Be2GeTiP4 (I-4)

Be2GeTiP4 was built from Be2GeSiP4 (I-4) by replacing Si by Ti.

The geometry is from HSE06 (our DFT code, 420 eV cutoff) under symmetry constraints. Single-point runs followed with LAK (VASP). Values from r2SCAN (our DFT code) and the machine-learned potential MACE-MPA-0 follow a separate relaxation.

Computing times, on virtual CPUs of a shared AMD EPYC server
Method | k-points | One run
HSE06 (our DFT code) | 10×10×10 | 1.7 min on 12 CPUs
HSE06 (VASP) | 3×3×3 | not given
r2SCAN (our DFT code) | 11×11×11 | 3.3 min on 1 CPU
LAK (VASP) | 11×11×11 | not given
MACE-MPA-0 | n/a | under 1 s on 1 CPU
PBEsol+DMFT (w2dynamics) | 8×8×8 | not given
One run is the wall time to compute the 8-atom cell from scratch, at fixed geometry with those k-points, plus any analysis of its bands, orbitals and charges, which differs between methods. Semilocal runs correct the energies, forces and stresses of HSE06 (VASP) for a coarse k-mesh, and a single run's time leaves them out. DMFT's k-points and times are for primitive cells, which can have fewer atoms, and one run covers its bands and all the iterations of its loop.

The formation energy's elemental references include orthorhombic P.

Tetragonal, I-4 (No. 82), with a = 5.219 Å, c = 10.570 Å
Be 2a (0, 0, 0), 2d (1/2, 0, 1/4)
Ti 2c (0, 1/2, 1/4)
P 8g (0.279, 0.245, 0.3770)
Ge 2b (0, 0, 1/2)

Ti has 4 P at 2.38 Å; Be has 4 P at 2.18 to 2.19 Å; Ge has 4 P at 2.33 Å.

Property | Method and value
Band gap (eV) | HSE06 gives 1.48, r2SCAN gives 0.89, LAK gives 1.14
Formation energy (eV/atom) | HSE06 gives −0.358, r2SCAN gives −0.365, MACE-MPA-0 gives −0.231
Volume per atom (Å³) | HSE06 gives 18.00, r2SCAN gives 18.12, MACE-MPA-0 gives 18.56
Bulk modulus (GPa) | MACE-MPA-0 gives 72
Harmonic-mean electron mass (m_e) | r2SCAN gives 0.464
Shear modulus (GPa) | MACE-MPA-0 gives 18
Debye temperature from elasticity (K) | MACE-MPA-0 gives 312
Highest TO phonon at Γ (cm⁻¹) | MACE-MPA-0 gives 446

In HSE06 the gap is indirect. GAM in the program VASP disagrees on the formation energy, giving 0.097 eV/atom. LDA in the program GPAW disagrees on the band gap, giving 0.48 eV. Dynamical mean-field theory (PBEsol+DMFT in w2dynamics; U = 3.7 eV and J = 0.57 eV on Ti d; a static U of 2 eV on P p) describes the paramagnet at 600 K. Such results depend on U and J, and a gap is typically 0.6 eV off. The paramagnet is an insulator, whose states are 22% Ti d just below the gap and 69% just above. It has a gap of about 0.8 eV and no large unscreened d moment.

At 0 K, PBEsol in our DFT code finds no imaginary vibration at the zone centre.